Computed properties of CaScB4 (P6/mmm)

The starting structure is a calculated one from the Open Quantum Materials Database.

Our DFT code relaxed the cell in r2SCAN, with our DFT code's soft PAW datasets, plane waves to 500 eV, Gaussian smearing of 0.1 eV. A copy was also relaxed with the hybrid HSE06 (our DFT code).

Computing times, on virtual CPUs of a shared AMD EPYC server
Method | k-points | One run
r2SCAN (our DFT code) | 13×13×5 | 22 s on 1 CPU
revTPSS (VASP) | 13×13×5 | not given
HSE06 (our DFT code) | 11×11×4 | 34 s on 2 CPUs
HSEsol+SOC (our DFT code) | 11×11×4 | 57 s on 8 CPUs
RPA@r2SCAN (VASP) | n/a | not given
One run is the wall time to compute the 6-atom cell from scratch, at fixed geometry with those k-points, plus any analysis of its bands, orbitals and charges, which differs between methods. The RPA's time for a cell covers about twenty starts of its program, on the primitive cell and several k-meshes, which count as one run.

The plasma energy is the unscreened one, from the bands' slopes on the Fermi surface, which was sampled on a fine grid of its own, and not on the k-mesh. It is not the plasmon's energy, which is shifted by transitions between bands. Among metals that have been measured, Drude fits to optical data mostly come within 10% of such values for simple and noble metals. They are up to about 40% lower for transition metals and their compounds, and lower still for strongly correlated ones. The mean over directions is a root mean square, and can be far from the value in any one direction: here the values in the basal plane and along c differ by a factor of up to 3.6. The resistivity is only the part that phonons cause in a perfect, ordered crystal, by the Boltzmann equation with harmonic phonons and no thermal expansion. ABINIT's is scaled to our DFT code's PBEsol plasma energy. In tests, half of 74 compounds measured 1.1 to 2 times r2SCAN's value, or 1.2 to 2.1 times PBEsol's, in part from their defects. A quarter measured more, carbides often several times as much, and a few about a third less than was computed. The mean over directions is the inverse of the mean conductivity, and is near a polycrystal's value. HSE06 tends to make a metal's bands too wide and its moments too large, so a GGA is often nearer to measurement.

The crystal is hexagonal (P6/mmm). Its primitive cell in POSCAR format:
CaScB4
1.0
3.1886 0 0
-1.5943 2.7614 0
0 0 7.5494
B Ca Sc
4 1 1
Direct
0.3333 0.6667 0.2723
0.6667 0.3333 0.7277
0.6667 0.3333 0.2723
0.3333 0.6667 0.7277
0 0 0
0 0 0.5

At 0 K, r2SCAN finds no imaginary vibration in a supercell of 300 atoms. The RPA's numerical error is about 5 meV per atom in a crystal with a clear gap and 15 in one without, or at times three times that, so it doesn't resolve smaller differences. In RPA@r2SCAN (VASP), at the r2SCAN geometry, this crystal's formation energy from the elements is −0.532 eV/atom.

Property | r2SCAN | HSE06
Formation energy (eV/atom) | −0.574 | −0.525
Volume per atom (Å³) | 11.08 | 11.02
Resistivity from phonons at 300 K (mean over directions), in μΩ cm | 18.5 | n/a
Drude plasma energy (mean over directions), in eV | 3.94 | n/a

It has no band gap in r2SCAN, and the states at the Fermi level are mainly B p and Sc d. It has none in HSE06 or HSEsol+SOC either.